Computed properties of Ba3Pb2Nb4O15 (P3m1)

This crystal was derived from Ba5Nb4O15 (P-3m1) by replacing 40% of the Ba by Sr in an ordered pattern, then replacing Sr by Pb.

Method
HSE06: hybrid DFT (VASP), gave the structure
r2SCAN: meta-GGA DFT (VASP), relaxed for itself

Computing times, on virtual CPUs of a shared Intel Xeon server
Method | k-points | One run
HSE06 (VASP) | 3×3×2 | not given
r2SCAN (VASP) | 4×4×2 | not given
MS2 (GPAW) | 4×4×2 | 10 min on 8 CPUs
TASK (GPAW) | 4×4×2 | 27 min on 6 CPUs
DD-PBE0 (VASP) | 3×3×1 | not given
HSE06+BSE (VASP) | 5×5×2 | not given
One run is the wall time to compute the 24-atom cell from scratch, at fixed geometry with those k-points, plus any analysis of its bands, orbitals and charges, which differs between methods. One run of DD-PBE0 (VASP) leaves out the run for its permittivity. Semilocal runs correct the energies, forces and stresses of HSE06 (VASP) for a coarse k-mesh, and a single run's time leaves them out. The time of a method with +BSE in its name includes its semilocal bands and screening, but not the run whose gap it borrows.

A machine-learned potential finds that this structure, once disturbed, distorts and gains at least 7 meV per atom. Spin-orbit coupling is left out of the properties listed below, though the crystal holds Pb. The HSE06 k-mesh is coarse, which can put its gap about 0.05 eV off.

Structure
data_Ba3Pb2Nb4O15
_symmetry_space_group_name_H-M 'P3m1'
_symmetry_Int_Tables_number 156
_cell_length_a 5.754
_cell_length_b 5.754
_cell_length_c 11.698
_cell_angle_alpha 90
_cell_angle_beta 90
_cell_angle_gamma 120
loop_
_atom_site_label
_atom_site_fract_x
_atom_site_fract_y
_atom_site_fract_z
O1 0.5002 0.0004 0.004
O2 0.1641 0.3283 0.3897
O3 0.3276 0.1638 0.6119
O4 0.1664 0.3329 0.8147
O5 0.3386 0.1693 0.1963
Nb1 0 0 0.3148
Nb2 0 0 0.681
Nb3 0.3333 0.6667 0.8953
Nb4 0.6667 0.3333 0.1053
Pb1 0 0 0.9905
Ba1 0.3333 0.6667 0.2037
Ba2 0.6667 0.3333 0.7878
Pb2 0.3333 0.6667 0.54
Ba3 0.6667 0.3333 0.4314

Properties
Band gap (eV): HSE06 gives 4.17, r2SCAN gives 3.13
Formation energy (eV/atom): HSE06 gives −2.701, r2SCAN gives −2.881
Volume per atom (Å³): HSE06 gives 13.98, r2SCAN gives 14.08
Harmonic-mean electron mass (m_e): r2SCAN gives 0.918

In HSE06 the gap is indirect; the valence edge is mainly O p. Excitons were added by the Bethe-Salpeter equation (HSE06+BSE, in VASP), on PBEsol bands moved rigidly to the gap of HSE06. In tests, such excitons' binding energies lay up to 35% above those of published calculations. The ions are held still. In a polar crystal their screening weakens the real binding, at times severalfold if it is well under 1 eV. The equation's k-mesh and limited bands can put its refractive index 5% off, or 10% near the absorption edge. HSE06's gap is often 1 to 3 eV too narrow in a wide-gap crystal, and about 1 eV in a thin film, which puts the excitons too low by as much, and an index up to 15% too high. In HSE06+BSE, the lowest direct exciton's binding energy is 0.55 eV, the lowest bright exciton's energy is 3.80 eV and the mean refractive index at 589 nm is 2.46. The binding energy counts from the smallest direct gap, and that exciton is dark or weak.

Stability
At 0 K, the machine-learned potential SevenNet-0+D3(BJ) finds it unstable, with imaginary vibration at the zone centre (down to 100i cm⁻¹).